Crystal record: Ca2CdO3 (C2/c)

Ca2CdO3 was derived from Ca2CdO3 (Immm) by rearranging the Ca and Cd atoms into a pattern of space group C2/c.

The geometry is from HSE06 (VASP, 520 eV cutoff) under symmetry constraints. Values from r2SCAN (VASP) and the machine-learned potential SevenNet-l3i5 follow a separate relaxation.

Computing times, on virtual CPUs of a shared Intel Xeon server
Method | k-points | One run
HSE06 (VASP) | 3×3×3 | 9.4 min on 16 CPUs
r2SCAN (VASP) | 5×5×5 | 5.2 min on 4 CPUs
mTASK (VASP) | 5×5×5 | 16 min on 6 CPUs
Hartree-Fock (VASP) | 3×3×3 | 11 min on 16 CPUs
HSE06+BSE (VASP) | 5×5×5 | 31 min on 16 CPUs
SevenNet-l3i5 | n/a | under 1 s on 1 CPU
One run is the wall time to compute the 12-atom cell from scratch, at fixed geometry with those k-points, plus any analysis of its bands, orbitals and charges, which differs between methods. Semilocal runs correct the energies, forces and stresses of HSE06 (VASP) for a coarse k-mesh, and a single run's time leaves them out. The time of a method with +BSE in its name includes its semilocal bands and screening, but not the run whose gap it borrows.

The HSE06 k-mesh is coarse, which can put its gap about 0.05 eV off.

The crystal is monoclinic (C2/c). Its primitive cell in fractional coordinates:
a, b, c = 5.843, 5.843, 5.858 Å; α, β, γ = 80.47°, 99.53°, 59.84°
O 0.7472 0.2514 0.2492
O 0.2514 0.7472 0.7508
O 0.4194 0.9152 0.2508
O 0.9152 0.4194 0.7492
O 0.0833 0.5833 0.25
O 0.5833 0.0833 0.75
Ca 0.8358 0.8358 0.5
Ca 0.3309 0.3309 0
Ca 0.6669 0.6669 0
Ca 0.4998 0.4998 0.5
Cd 0.1652 0.1652 0.5
Cd 0.0015 0.0015 0

Ca has 6 O at 2.37 to 2.39 Å; Cd has 6 O at 2.39 to 2.40 Å.

Property | Method and value
Band gap (eV) | HSE06 gives 3.46, r2SCAN gives 2.60
Formation energy (eV/atom) | HSE06 gives −2.392, r2SCAN gives −2.601, SevenNet-l3i5 gives −2.335
Volume per atom (Å³) | HSE06 gives 13.59, r2SCAN gives 13.61, SevenNet-l3i5 gives 13.96
Bulk modulus (GPa) | SevenNet-l3i5 gives 108
Harmonic-mean electron mass (m_e) | r2SCAN gives 0.336

In HSE06 the gap is indirect; the conduction edge is mainly Cd s and O s. Hartree-Fock typically makes a semiconductor's gap 5.9 eV too wide. Hartree-Fock in the program VASP disagrees on the band gap, giving 11.57 eV. Excitons were added by the Bethe-Salpeter equation (HSE06+BSE, in VASP), on r2SCAN bands moved rigidly to the gap of HSE06. The equation's k-mesh and limited bands can put its refractive index 5% off, or 10% near the absorption edge. HSE06's gap is often 1 to 3 eV too narrow in a wide-gap crystal, and about 1 eV in a thin film, which puts the excitons too low by as much, and an index up to 15% too high. In HSE06+BSE, the mean refractive index at 589 nm is 2.13.

At 0 K, SevenNet-l3i5 finds no imaginary vibration at the zone centre.